Crystal record: TiAgCu4 (F-43m)

The starting structure is a calculated one from the Alexandria database (agm001186158).

We optimised the atoms and lattice with plane-wave r2SCAN in our DFT code, keeping the symmetry. For comparison we relaxed it with the hybrid HSE06 (our DFT code).

Computing times, on virtual CPUs of a shared AMD EPYC server
Method | k-points | One run
r2SCAN (our DFT code) | 10×10×10 | 50 s on 1 CPU
r2SCAN+rVV10 (VASP) | 10×10×10 | not given
r2SCAN-L (VASP) | 10×10×10 | not given
HSE06 (our DFT code) | 8×8×8 | 47 s on 6 CPUs
HSE12 (our DFT code) | 8×8×8 | 45 s on 6 CPUs
PBEsol+DMFT (w2dynamics) | 16×16×16 | not given
One run is the wall time to compute the 6-atom cell from scratch, at fixed geometry with those k-points, plus any analysis of its bands, orbitals and charges, which differs between methods. DMFT's k-points and times are for primitive cells, which can have fewer atoms, and one run covers its bands and all the iterations of its loop.

The plasma energy is the unscreened one, from the bands' slopes on the Fermi surface, which was sampled on a fine grid of its own, and not on the k-mesh. It is not the plasmon's energy, which is shifted by transitions between bands. Among metals that have been measured, Drude fits to optical data mostly come within 10% of such values for simple and noble metals. They are up to about 40% lower for transition metals and their compounds, and lower still for strongly correlated ones. The resistivity is only the part that phonons cause in a perfect, ordered crystal, by the Boltzmann equation with harmonic phonons and no thermal expansion. In tests, half of 74 compounds measured 1.1 to 2 times r2SCAN's value, or 1.2 to 2.1 times PBEsol's, in part from their defects. A quarter measured more, carbides often several times as much, and a few about a third less than was computed. With a mean free path under about 3 nm a real metal's resistivity begins to saturate. That is left out, and may be why PBEsol puts titanium's and vanadium's about 25% high. Vanadium's is 60% high in r2SCAN, which makes its coupling too strong. HSE06 tends to make a metal's bands too wide and its moments too large, so a GGA is often nearer to measurement.

Formation energy (eV/atom): r2SCAN gives −0.037, HSE06 gives 0.021
Volume per atom (Å³): r2SCAN gives 13.16, HSE06 gives 13.49
Resistivity from phonons at 300 K (mean over directions), in μΩ cm: r2SCAN gives 55.2
Drude plasma energy (mean over directions), in eV: r2SCAN gives 3.70

It has no band gap in r2SCAN. It has none in HSE06 or HSE12 either. Dynamical mean-field theory (PBEsol+DMFT in w2dynamics; U = 3.7 eV and J = 0.57 eV on Ti d) describes the paramagnet at 600 K. Such results depend on U and J. The paramagnet is a Fermi liquid. It has a mass enhancement of 1.1 and no large unscreened d moment.

At 0 K, r2SCAN finds no imaginary vibration in a supercell of 162 atoms.

The crystal is cubic, F-43m (No. 216), with a = 6.810 Å. Its sites are Ti 4a (0, 0, 0); Cu 16e (0.125, 0.125, 0.625); Ag 4c (1/4, 1/4, 1/4).